Nb3WS8 (C2/m)

Nb3WS8 was derived from NbS2 (P-3m1) by replacing 25% of the Nb by W in an ordered pattern.

The geometry is from r2SCAN+D3(BJ) (500 eV cutoff) under symmetry constraints. Values from rVV10 follow a separate relaxation.

Computing times, on virtual CPUs of a shared AMD EPYC server
Method | k-points | One run
r2SCAN+D3(BJ) | 6×6×6 | 2.1 min on 1 CPU
rVV10 | 6×6×6 | 72 s on 1 CPU
One run is the wall time to compute the 12-atom cell from scratch, at fixed geometry with those k-points, plus any analysis of its bands, orbitals and charges, which differs between methods.

The formation energy's elemental references include the S8 molecule. The density of states is a broadened average over interpolated bands, and can be 20% or more from the value at the Fermi level itself.

Property | r2SCAN+D3(BJ) | rVV10
Formation energy (eV/atom) | −1.108 | −1.012
Volume per atom (Å³) | 18.80 | 19.45
Bulk modulus (GPa) | n/a | 49
Density of states within 0.4 eV of E_F (states/eV per atom) | 0.50 | 0.54
Shear modulus (GPa) | n/a | 31

It has no band gap in r2SCAN+D3(BJ), and the states at the Fermi level are mainly Nb d, S p and W d.

At 0 K, r2SCAN+D3(BJ) finds no imaginary vibration at the zone centre.

data_Nb3WS8
_symmetry_space_group_name_H-M 'C2/m'
_symmetry_Int_Tables_number 12
_cell_length_a 11.524
_cell_length_b 6.656
_cell_length_c 8.231
_cell_angle_alpha 90
_cell_angle_beta 134.37
_cell_angle_gamma 90
loop_
_atom_site_label
_atom_site_fract_x
_atom_site_fract_y
_atom_site_fract_z
S1 0.2937 0 0.2599
S2 0.2021 0 0.7372
S3 0.0478 0.2458 0.2595
W1 0 0 0
Nb1 0 0.5 0
Nb2 0.25 0.25 0